Relaxed structures: FeCo2Ga3

In FeCo2Ga3, every Co atom was replaced by Cu, Rh or Ir. Each began in the structure of FeCo2Ga3, and the atoms and the lattice relaxed within its symmetry.

FeCo2Ga3 (P4/mmm), spin-polarized, relaxed in r2SCAN (our DFT code) (doubtful):
{"group": "P4/mmm", "cell": {"a": 2.776, "c": 9.351}, "sites": [["Co", "2g", 0, 0, 0.3418], ["Fe", "1a", 0, 0, 0], ["Ga", "1d", 0.5, 0.5, 0.5], ["Ga", "2h", 0.5, 0.5, 0.183]]}

FeCu2Ga3 (P4/mmm), relaxed in LDA (GPAW):
{"group": "P4/mmm", "cell": {"a": 2.917, "c": 8.642}, "sites": [["Cu", "2g", 0, 0, 0.3258], ["Fe", "1a", 0, 0, 0], ["Ga", "1d", 0.5, 0.5, 0.5], ["Ga", "2h", 0.5, 0.5, 0.1528]]}

FeCu2Ga3 (P4/mmm), relaxed in r2SCAN (our DFT code):
{"group": "P4/mmm", "cell": {"a": 2.936, "c": 8.792}, "sites": [["Cu", "2g", 0, 0, 0.325], ["Fe", "1a", 0, 0, 0], ["Ga", "1d", 0.5, 0.5, 0.5], ["Ga", "2h", 0.5, 0.5, 0.1515]]}

FeCu2Ga3 (P4/mmm), relaxed in HSE06 (our DFT code):
{"group": "P4/mmm", "cell": {"a": 2.931, "c": 8.974}, "sites": [["Cu", "2g", 0, 0, 0.3227], ["Fe", "1a", 0, 0, 0], ["Ga", "1d", 0.5, 0.5, 0.5], ["Ga", "2h", 0.5, 0.5, 0.1474]]}

FeRh2Ga3 (P4/mmm), relaxed in LDA (GPAW):
{"group": "P4/mmm", "cell": {"a": 2.928, "c": 8.773}, "sites": [["Fe", "1a", 0, 0, 0], ["Ga", "1d", 0.5, 0.5, 0.5], ["Ga", "2h", 0.5, 0.5, 0.1522], ["Rh", "2g", 0, 0, 0.3295]]}

FeRh2Ga3 (P4/mmm), relaxed in HSE06 (our DFT code):
{"group": "P4/mmm", "cell": {"a": 2.956, "c": 8.805}, "sites": [["Fe", "1a", 0, 0, 0], ["Ga", "1d", 0.5, 0.5, 0.5], ["Ga", "2h", 0.5, 0.5, 0.1515], ["Rh", "2g", 0, 0, 0.3287]]}

FeIr2Ga3 (P4/mmm), relaxed in LDA (GPAW):
{"group": "P4/mmm", "cell": {"a": 2.943, "c": 8.849}, "sites": [["Fe", "1a", 0, 0, 0], ["Ga", "1d", 0.5, 0.5, 0.5], ["Ga", "2h", 0.5, 0.5, 0.1497], ["Ir", "2g", 0, 0, 0.3277]]}

FeIr2Ga3 (P4/mmm), relaxed in r2SCAN (our DFT code):
{"group": "P4/mmm", "cell": {"a": 2.967, "c": 8.906}, "sites": [["Fe", "1a", 0, 0, 0], ["Ga", "1d", 0.5, 0.5, 0.5], ["Ga", "2h", 0.5, 0.5, 0.1491], ["Ir", "2g", 0, 0, 0.3277]]}

FeIr2Ga3 (P4/mmm), relaxed in HSE06 (our DFT code):
{"group": "P4/mmm", "cell": {"a": 2.963, "c": 8.896}, "sites": [["Fe", "1a", 0, 0, 0], ["Ga", "1d", 0.5, 0.5, 0.5], ["Ga", "2h", 0.5, 0.5, 0.1487], ["Ir", "2g", 0, 0, 0.3274]]}

FeIr2Ga3 (P4/mmm), relaxed in vdW-DF2 (SIESTA):
{"group": "P4/mmm", "cell": {"a": 3.096, "c": 9.307}, "sites": [["Fe", "1a", 0, 0, 0], ["Ga", "1d", 0.5, 0.5, 0.5], ["Ga", "2h", 0.5, 0.5, 0.1493], ["Ir", "2g", 0, 0, 0.3269]]}

FeIr2Ga3 (P4/mmm), held on the lattice of FeCo2Ga3, relaxed in PBEsol (our DFT code):
{"group": "P4/mmm", "cell": {"a": 2.844, "c": 8.517}, "sites": [["Fe", "1a", 0, 0, 0], ["Ga", "1d", 0.5, 0.5, 0.5], ["Ga", "2h", 0.5, 0.5, 0.1477], ["Ir", "2g", 0, 0, 0.3266]]}

FeIr2Ga3 (P4/mmm), held on the lattice of FeCo2Ga3, relaxed in LDA (GPAW):
{"group": "P4/mmm", "cell": {"a": 2.827, "c": 8.469}, "sites": [["Fe", "1a", 0, 0, 0], ["Ga", "1d", 0.5, 0.5, 0.5], ["Ga", "2h", 0.5, 0.5, 0.1479], ["Ir", "2g", 0, 0, 0.3266]]}

FeIr2Ga3 (P4/mmm), held on the lattice of FeCo2Ga3, relaxed in r2SCAN (our DFT code) (doubtful: it relaxed to a cell whose proportions differ from the given one's by over 8%):
{"group": "P4/mmm", "cell": {"a": 2.776, "c": 9.355}, "sites": [["Fe", "1a", 0, 0, 0], ["Ga", "1d", 0.5, 0.5, 0.5], ["Ga", "2h", 0.5, 0.5, 0.1474], ["Ir", "2g", 0, 0, 0.3243]]}

FeIr2Ga3 (P4/mmm), held on the lattice of FeCo2Ga3, relaxed in HSE06 (our DFT code):
{"group": "P4/mmm", "cell": {"a": 2.866, "c": 8.636}, "sites": [["Fe", "1a", 0, 0, 0], ["Ga", "1d", 0.5, 0.5, 0.5], ["Ga", "2h", 0.5, 0.5, 0.1472], ["Ir", "2g", 0, 0, 0.3266]]}
